Relaxed structures: Ga3AlN4

Films of Ga3AlN4 with (010) faces were cut to different thicknesses. Each has the bulk's composition, and bare surfaces. Indices refer to the conventional cell of the ordered crystal (Cm). On the hexagonal axes of the simpler crystal in which Al and Ga aren't told apart, (010) is of the type {11-20}. The in-plane lattice was held at the bulk's, and all atoms relaxed.

Ga3AlN4 (Cm), relaxed in LDA (Quantum ESPRESSO):
{"group": "Cm", "cell": {"a": 11.539, "b": 3.133, "c": 5.422, "beta": 118.02}, "sites": [["Al", "2a", 0.0012, 0.5, 0.8344], ["Ga", "2a", 0.0005, 0, 0.3334], ["Ga", "2a", 0.2492, 0, 0.9151], ["Ga", "2a", 0.2513, 0.5, 0.419], ["N", "2a", 0.0588, 0, 0.7315], ["N", "2a", 0.0615, 0.5, 0.2222], ["N", "2a", 0.3115, 0.5, 0.1442], ["N", "2a", 0.316, 0, 0.65]]}

The (010) surface of Ga3AlN4 (Cm), 4.7 Å film, relaxed in LDA (Quantum ESPRESSO):
24
Lattice="10.1859 0 0 -0.0007 5.4221 0 0 0 16.1404" pbc="T T F"
N 4.436 0.933 6.531
N 9.516 0.904 6.5
N 1.825 4.508 6.496
N 6.98 4.482 6.467
Ga 2.63 0.726 6.652
Ga 7.715 0.742 6.652
Al 0.066 4.7 6.677
Ga 5.178 4.679 6.659
N 1.88 1.81 8.07
Al 5.04 1.822 8.07
N 6.932 1.806 8.07
Ga 10.145 1.836 8.07
Ga 2.497 3.608 8.07
N 4.433 3.582 8.07
Ga 7.604 3.593 8.07
N 9.544 3.661 8.07
Ga 2.63 0.726 9.489
Ga 7.715 0.742 9.489
Al 0.066 4.7 9.464
Ga 5.178 4.679 9.482
N 4.436 0.933 9.609
N 9.516 0.904 9.641
N 1.825 4.508 9.645
N 6.98 4.482 9.674

The (010) surface of Ga3AlN4 (Cm), 6.3 Å film, relaxed in LDA (Quantum ESPRESSO):
32
Lattice="10.1859 0 0 -0.0007 5.4221 0 0 0 17.7107" pbc="T T F"
N 9.515 0.889 6.521
N 1.821 4.519 6.511
N 6.985 4.498 6.467
N 4.434 0.912 6.551
Ga 2.635 0.725 6.703
Ga 7.717 0.748 6.7
Al 0.072 4.7 6.735
Ga 5.19 4.672 6.7
Al 5.061 1.826 8.014
Ga 10.161 1.837 8.016
Ga 2.519 3.601 8.002
Ga 7.625 3.594 8.003
N 1.893 1.805 8.072
N 6.944 1.809 8.062
N 4.445 3.585 8.06
N 9.557 3.657 8.079
N 4.464 0.946 9.631
N 1.851 4.52 9.649
N 6.985 4.516 9.639
Ga 2.532 0.883 9.708
Ga 7.612 0.89 9.709
N 9.538 0.874 9.651
Ga 5.068 4.548 9.695
Al 10.154 4.537 9.697
Ga 0.097 1.961 11.01
Al 5.165 1.989 10.976
Ga 7.728 3.436 11.007
Ga 2.623 3.459 11.01
N 1.893 1.787 11.244
N 6.915 1.808 11.2
N 4.422 3.6 11.19
N 9.527 3.623 11.16

The (010) surface of Ga3AlN4 (Cm), 7.9 Å film, relaxed in LDA (Quantum ESPRESSO):
40
Lattice="10.1859 0 0 -0.0007 5.4221 0 0 0 19.2809" pbc="T T F"
N 9.519 0.889 6.515
N 1.826 4.516 6.505
N 6.989 4.493 6.47
N 4.439 0.913 6.56
Ga 2.639 0.723 6.686
Ga 7.722 0.745 6.686
Al 0.075 4.698 6.72
Ga 5.194 4.672 6.697
Al 5.06 1.817 8.042
Ga 10.161 1.828 8.032
Ga 2.514 3.612 8.023
Ga 7.625 3.601 8.025
N 1.895 1.812 8.057
N 6.945 1.813 8.058
N 4.446 3.577 8.062
N 9.56 3.652 8.075
Ga 2.541 0.898 9.64
Ga 7.62 0.901 9.64
N 9.554 0.895 9.64
N 4.486 0.956 9.64
N 1.872 4.509 9.64
Ga 5.072 4.529 9.64
N 7.003 4.499 9.64
Al 10.166 4.534 9.64
N 1.895 1.812 11.224
Al 5.06 1.817 11.239
N 6.945 1.813 11.223
Ga 10.161 1.828 11.249
N 4.446 3.577 11.219
N 9.56 3.652 11.206
Ga 2.514 3.612 11.258
Ga 7.625 3.601 11.255
Ga 2.639 0.723 12.594
Ga 7.722 0.745 12.595
Al 0.075 4.698 12.561
Ga 5.194 4.672 12.584
N 4.439 0.913 12.721
N 9.519 0.889 12.766
N 1.826 4.516 12.776
N 6.989 4.493 12.811
